Relaxed structures: BaMgAg2Al

The Mg and Al atoms of BaMgAg2Al were arranged in different patterns on the sites that they share. All patterns used one cell of 15 atoms with 6 of these sites, and the atoms and the lattice relaxed.

BaMgAg2Al (F222), I-4m2 order, relaxed in r2SCAN (VASP):
{"group": "F222", "cell": {"a": 6.387, "b": 6.424, "c": 12.187}, "sites": [["Ag", "8g", 0, 0, 0.3768], ["Al", "4c", 0.25, 0.25, 0.25], ["Ba", "4a", 0, 0, 0], ["Mg", "4d", 0.25, 0.25, 0.75]]}

BaMgAg2Al (F222), I-4m2 order, relaxed in PBEsol (VASP):
{"group": "F222", "cell": {"a": 6.333, "b": 6.365, "c": 11.973}, "sites": [["Ag", "8g", 0, 0, 0.3794], ["Al", "4c", 0.25, 0.25, 0.25], ["Ba", "4a", 0, 0, 0], ["Mg", "4d", 0.25, 0.25, 0.75]]}

BaMgAg2Al (F222), F222 order, relaxed in PBEsol (VASP):
{"group": "F222", "cell": {"a": 6.312, "b": 12.051, "c": 19.075}, "sites": [["Ag", "8f", 0, 0.1205, 0.5], ["Ag", "16k", 0.0187, 0.1201, 0.8331], ["Al", "4d", 0.25, 0.25, 0.75], ["Al", "8h", 0.25, 0.25, 0.5834], ["Ba", "4a", 0, 0, 0], ["Ba", "8g", 0, 0, 0.3335], ["Mg", "4c", 0.25, 0.25, 0.25], ["Mg", "8h", 0.25, 0.25, 0.0831]]}

BaMgAg2Al (C2), relaxed in PBEsol (VASP):
{"group": "C2", "cell": {"a": 6.448, "b": 18.995, "c": 6.741, "beta": 118.31}, "sites": [["Ag", "4c", 0.1086, 0.5038, 0.2395], ["Ag", "4c", 0.1216, 0.8264, 0.2424], ["Ag", "4c", 0.13, 0.1698, 0.2454], ["Al", "2b", 0, 0.2483, 0.5], ["Al", "2b", 0, 0.5877, 0.5], ["Al", "2b", 0, 0.7481, 0.5], ["Ba", "2a", 0, 0.0013, 0], ["Ba", "2a", 0, 0.3316, 0], ["Ba", "2a", 0, 0.6673, 0], ["Mg", "2b", 0, 0.0861, 0.5], ["Mg", "2b", 0, 0.4147, 0.5], ["Mg", "2b", 0, 0.9149, 0.5]]}
